Relaxed structures: Fe2TeSO8F2

One point defect at a time was put into Fe2TeSO8F2: O vacancy (site 3 of 4); O interstitial. The perfect cell has 28 atoms. Its lattice was held, and the atoms relaxed.

A neutral O vacancy (site 3 of 4) in Fe2TeSO8F2 (C2), 28-atom cell, spin-polarized, relaxed in PBEsol:
27
Lattice="0 -7.2665 0 -3.7813 0 -6.4645 3.827 0 -6.5363" pbc="T T T"
O 0.313 -2.168 -11.895
O -0.364 -0.064 -9.9
Fe -0.012 -5.377 -9.707
O 0.443 -3.54 -9.264
O 2.014 -1.731 -8.721
O -1.729 -5.387 -8.638
F 1.073 -5.94 -8.208
S -2.768 -6.285 -8.088
S 0.953 -2.651 -8.107
F -2.796 -2.22 -8.083
O 1.732 -3.55 -7.122
O -2.133 -7.166 -7.044
Fe 2.015 -5.392 -6.611
Fe -2.025 -1.741 -6.39
O -1.252 -3.477 -6.33
O 2.343 -0.057 -6.33
O 0.382 -5.736 -5.563
F 2.789 -4.917 -4.871
Te -0.921 -4.631 -4.917
F -1.002 -1.172 -4.845
Te 2.763 -1.027 -4.843
O -2.349 -5.666 -4.434
O 1.407 -2.115 -4.304
O -0.436 -3.681 -3.425
Fe -0.149 -1.773 -3.141
O 0.393 -7.103 -2.706
O 0.004 -5.42 -0.982

A neutral O interstitial in Fe2TeSO8F2 (C2), 28-atom cell, spin-polarized, relaxed in PBEsol:
29
Lattice="0 -7.2665 0 -3.7813 0 -6.4645 3.827 0 -6.5363" pbc="T T T"
O 0.589 -1.905 -11.96
F -0.789 -4.846 -11.399
Te -0.879 -0.989 -11.366
O -0.504 -7.233 -9.889
Fe -0.081 -5.36 -9.633
O 0.4 -3.389 -9.213
O -1.905 -5.213 -8.778
O 2.062 -1.638 -8.781
S 1.053 -2.539 -8.171
F -2.79 -2.121 -8.137
F 0.715 -5.768 -7.942
O 0.055 -1.619 -7.559
O -2.264 -6.949 -7.108
O 1.695 -3.382 -7.118
Fe 1.995 -5.332 -6.567
Fe -1.714 -1.551 -6.612
O -1.12 -3.406 -6.407
O 2.37 -7.216 -6.317
O -2.298 -4.303 -6.092
O 0.466 -5.639 -5.373
F -0.814 -1.019 -4.947
Te -1.016 -4.784 -4.759
O 1.568 -2.117 -4.356
O -2.179 -5.883 -3.858
O -0.542 -3.52 -3.535
Fe -0.036 -1.706 -3.273
O 0.407 -7.07 -2.839
S 0.892 -6.171 -1.754
O -0.262 -5.376 -1.27
